Computed properties of MgAgCd2 (Fm-3m)

This crystal was derived from AuAgCd2 (Fm-3m) by replacing Au by Mg.

Method
The geometry is from PBE (VASP, 450 eV cutoff) under symmetry constraints. Values from the machine-learned potential PET-OMat-S follow a separate relaxation.

Computing times, on virtual CPUs of a shared server
Method | k-points | One run
PBE (VASP) | 10×10×10 | not given
SCAN (GPAW) | 10×10×10 | 2.6 min on 2 CPUs
PET-OMat-S | n/a | under 1 s on 1 CPU
One run is the wall time to compute the 4-atom cell from scratch, at fixed geometry with those k-points, plus any analysis of its bands, orbitals and charges, which differs between methods.

A machine-learned potential finds that this structure, once disturbed, distorts and gains at least 52 meV per atom. The plasma energy is the unscreened one, from the bands' slopes on the Fermi surface, which was sampled on a fine grid of its own, and not on the k-mesh. It is not the plasmon's energy, which is shifted by transitions between bands. Among metals that have been measured, Drude fits to optical data mostly come within 10% of such values for simple and noble metals. They are up to about 40% lower for transition metals and their compounds, and lower still for strongly correlated ones. The product ρλ of resistivity and mean free path follows from the Fermi surface alone, which was sampled on a fine grid of its own, and not on the k-mesh. It assumes one mean free path λ for all electrons, and gives neither ρ nor λ by itself. The smaller it is, the less resistivity a thin film's or wire's surfaces add. As a guide to real films it is rough: among metals that have been measured, fits to resistivity against thickness match it for some, and are larger for most, at times tenfold.

Structure
data_MgAgCd2
_symmetry_space_group_name_H-M 'Fm-3m'
_symmetry_Int_Tables_number 225
_cell_length_a 6.861
_cell_length_b 6.861
_cell_length_c 6.861
_cell_angle_alpha 90
_cell_angle_beta 90
_cell_angle_gamma 90
loop_
_atom_site_label
_atom_site_fract_x
_atom_site_fract_y
_atom_site_fract_z
Ag1 0 0 0
Cd1 0.25 0.25 0.25
Mg1 0 0 0.5

Stability
At 0 K, PBE finds almost no stiffness against one strain, though local-orbital LDA in the program SIESTA finds no imaginary vibration at the zone centre.

Properties
Property | Method and value
Formation energy (eV/atom) | PBE gives −0.073, PET-OMat-S gives −0.077
Volume per atom (Å³) | PBE gives 20.18, PET-OMat-S gives 20.05
Drude plasma energy (mean over directions), in eV | PBE gives 7.98
Resistivity times mean free path, ρλ (mean over directions), in 10⁻¹⁶ Ω m² | PBE gives 10.7

It has no band gap in PBE. LDA in the program GPAW disagrees on the volume per atom, giving 18.02 Å³. Local-orbital LDA in the program SIESTA disagrees on the volume per atom, giving 18.06 Å³.